Computed properties of BiCrS2Br2 (Pmm2)

The starting structure is that of CrSBr (Pmmn), with 1/2 of the Cr replaced by Bi in one ordered arrangement.

Structure relaxed by rev-vdW-DF2 in the program VASP.

Computing times, on virtual CPUs of a shared server
Method | k-points | One run
rev-vdW-DF2 (VASP) | 9×7×4 | 1.7 min on 8 CPUs
One run is the wall time to compute the 6-atom cell from scratch, at fixed geometry with those k-points, plus any analysis of its bands, orbitals and charges, which differs between methods.

The density of states is a broadened average over interpolated bands, and can be 20% or more from the value at the Fermi level itself. The formation energy's elemental references include the Br2 molecule and the S8 molecule. The spins were started parallel, and another order may lie lower.

data_BiCrS2Br2
_symmetry_space_group_name_H-M 'Pmm2'
_symmetry_Int_Tables_number 25
_cell_length_a 3.752
_cell_length_b 5.173
_cell_length_c 8.257
_cell_angle_alpha 90
_cell_angle_beta 90
_cell_angle_gamma 90
loop_
_atom_site_label
_atom_site_fract_x
_atom_site_fract_y
_atom_site_fract_z
S1 0.5 0.5 0.958
S2 0 0 0.1051
Cr1 0 0.5 0.1398
Br1 0 0 0.5903
Br2 0.5 0.5 0.3468
Bi1 0.5 0 0.86

Method | Formation energy (eV/atom) | Spin moment per atom (μB) | Volume per atom (Å³) | Density of states at E_F (states/eV per atom)
rev-vdW-DF2 | −0.696 | 0.50 | 26.71 | 0.24

It has no band gap in rev-vdW-DF2.